Relaxed structures: TaRu3

One point defect at a time was put into TaRu3: Ru vacancy; Ta-on-Ru antisite; Ta vacancy. The perfect cell has 24 atoms. Its lattice was held, and the atoms relaxed.

TaRu3 (P63/mmc), relaxed in r2SCAN+SOC (our DFT code):
{"group": "P6_3/mmc", "cell": {"a": 5.556, "c": 4.347}, "sites": [["Ru", "6h", 0.1664, 0.3328, 0.75], ["Ta", "2c", "1/3", "2/3", 0.25]]}

A neutral Ru vacancy in TaRu3 (P63/mmc), 24-atom cell, relaxed in r2SCAN (our DFT code):
23
Lattice="2.7778 -4.8112 -4.3483 -5.5555 0 -4.3483 2.7778 4.8112 -4.3483" pbc="T T T"
Ru 0.034 -1.627 -9.775
Ru -1.431 0.758 -9.757
Ru 1.351 0.764 -9.727
Ta 2.824 1.655 -7.725
Ru -2.778 -3.23 -7.61
Ru -1.336 -0.766 -7.551
Ru 4.172 -0.792 -7.591
Ru 0.015 1.614 -7.561
Ta -2.778 1.677 -7.61
Ru -1.394 4.019 -7.628
Ta -0.046 -3.156 -7.494
Ru 1.38 -0.81 -7.518
Ru 1.427 -4.048 -5.492
Ta -2.861 -1.626 -5.513
Ru -4.124 0.758 -5.462
Ru 1.407 0.762 -5.47
Ta 2.861 -1.626 -5.358
Ru -1.407 0.762 -5.401
Ru 2.743 3.184 -5.444
Ta 0 3.286 -5.435
Ru -1.38 -0.81 -3.353
Ru 1.336 -0.766 -3.319
Ru -0.015 1.614 -3.31

A neutral Ru vacancy in TaRu3 (P63/mmc), 24-atom cell, relaxed in PBEsol (our DFT code):
23
Lattice="2.7621 -4.7841 -4.3376 -5.5242 0 -4.3376 2.7621 4.7841 -4.3376" pbc="T T T"
Ru 0.019 -1.625 -9.763
Ru -1.42 0.759 -9.758
Ru 1.338 0.737 -9.724
Ta 2.788 1.675 -7.738
Ru -2.762 -3.213 -7.591
Ru -1.332 -0.757 -7.557
Ru 4.145 -0.792 -7.57
Ta -2.762 1.633 -7.591
Ru 0.011 1.604 -7.56
Ru -1.383 3.992 -7.612
Ru 1.383 -0.781 -7.529
Ta -0.026 -3.11 -7.444
Ru 1.424 -4.047 -5.457
Ta -2.801 -1.615 -5.495
Ru 1.394 0.763 -5.458
Ru -4.104 0.759 -5.424
Ru -1.394 0.763 -5.386
Ta 0 3.235 -5.422
Ru 2.743 3.159 -5.418
Ta 2.801 -1.615 -5.349
Ru -1.383 -0.781 -3.315
Ru 1.332 -0.757 -3.287
Ru -0.011 1.604 -3.284

A neutral Ta-on-Ru antisite in TaRu3 (P63/mmc), 24-atom cell, relaxed in r2SCAN (our DFT code):
24
Lattice="2.7778 -4.8112 -4.3483 -5.5555 0 -4.3483 2.7778 4.8112 -4.3483" pbc="T T T"
Ru 0.02 -1.57 -9.772
Ru -1.353 0.789 -9.754
Ru 1.42 0.894 -9.796
Ta 0.002 -3.305 -7.792
Ru 4.195 -0.781 -7.654
Ru -2.778 -3.199 -7.61
Ru -1.39 -0.872 -7.591
Ru 1.382 -0.834 -7.625
Ta -2.778 1.607 -7.61
Ru 0.015 1.578 -7.601
Ru -1.417 4.03 -7.565
Ta 2.776 1.507 -7.427
Ta 2.949 -1.608 -5.528
Ru -4.203 0.789 -5.466
Ru -1.396 0.818 -5.477
Ru 1.357 -3.917 -5.423
Ta 0 -1.469 -5.435
Ru 1.396 0.818 -5.394
Ta 0 3.22 -5.435
Ru 2.757 3.241 -5.447
Ta -2.949 -1.608 -5.343
Ru 1.39 -0.872 -3.28
Ru -0.015 1.578 -3.27
Ru -1.382 -0.834 -3.246

A neutral Ta-on-Ru antisite in TaRu3 (P63/mmc), 24-atom cell, relaxed in PBEsol (our DFT code):
24
Lattice="2.7621 -4.7841 -4.3376 -5.5242 0 -4.3376 2.7621 4.7841 -4.3376" pbc="T T T"
Ru 1.405 0.87 -9.768
Ru 0.019 -1.56 -9.747
Ru -1.348 0.785 -9.733
Ta -0.002 -3.277 -7.756
Ru -2.762 -3.186 -7.591
Ru -1.38 -0.85 -7.573
Ru 1.374 -0.824 -7.604
Ru 4.17 -0.779 -7.63
Ta -2.762 1.603 -7.591
Ru 0.016 1.57 -7.584
Ru -1.408 4.005 -7.552
Ta 2.764 1.507 -7.425
Ta 2.921 -1.602 -5.491
Ru -1.385 0.815 -5.458
Ru 1.357 -3.914 -5.413
Ta -2.921 -1.602 -5.353
Ta 0 -1.484 -5.422
Ru -4.176 0.785 -5.449
Ru 1.385 0.815 -5.387
Ta 0 3.204 -5.422
Ru 2.743 3.224 -5.435
Ru 1.38 -0.85 -3.271
Ru -0.016 1.57 -3.26
Ru -1.374 -0.824 -3.24

A neutral Ta vacancy in TaRu3 (P63/mmc), 24-atom cell, relaxed in r2SCAN (our DFT code):
{"group": "R32", "cell": {"a": 9.622, "c": 13.045}, "sites": [["Ru", "9d", 0, 0.8305, 0], ["Ru", "9e", 0, 0.5025, 0.5], ["Ru", "18f", 0.0016, 0.5032, 0.1614], ["Ru", "18f", 0.0023, 0.8439, 0.6601], ["Ta", "6c", 0, 0, 0.1569], ["Ta", "9d", 0, 0.3299, 0]]}

A neutral Ta vacancy in TaRu3 (P63/mmc), 24-atom cell, relaxed in PBEsol (our DFT code):
{"group": "R32", "cell": {"a": 9.568, "c": 13.013}, "sites": [["Ru", "9d", 0, 0.8306, 0], ["Ru", "9e", 0, 0.5028, 0.5], ["Ru", "18f", 0.0019, 0.8425, 0.6611], ["Ru", "18f", 0.0024, 0.5033, 0.1622], ["Ta", "6c", 0, 0, 0.1585], ["Ta", "9d", 0, 0.3304, 0]]}

A neutral Ta vacancy in TaRu3 (P63/mmc), 24-atom cell, relaxed in rVV10 (VASP):
{"group": "R32", "cell": {"a": 9.764, "c": 13.267}, "sites": [["Ru", "9d", 0, 0.8305, 0], ["Ru", "9e", 0, 0.5026, 0.5], ["Ru", "18f", 0.002, 0.843, 0.6605], ["Ru", "18f", 0.0021, 0.5031, 0.1619], ["Ta", "6c", 0, 0, 0.1583], ["Ta", "9d", 0, 0.3301, 0]]}

A neutral Ta vacancy in TaRu3 (P63/mmc), 24-atom cell, relaxed in r2SCAN+SOC (our DFT code):
{"group": "R32", "cell": {"a": 9.623, "c": 13.042}, "sites": [["Ru", "9d", 0, 0.5024, 0], ["Ru", "9e", 0, 0.8306, 0.5], ["Ru", "18f", 0.0016, 0.5031, 0.6614], ["Ru", "18f", 0.0023, 0.8439, 0.1601], ["Ta", "6c", 0, 0, 0.3429], ["Ta", "9e", 0, 0.33, 0.5]]}
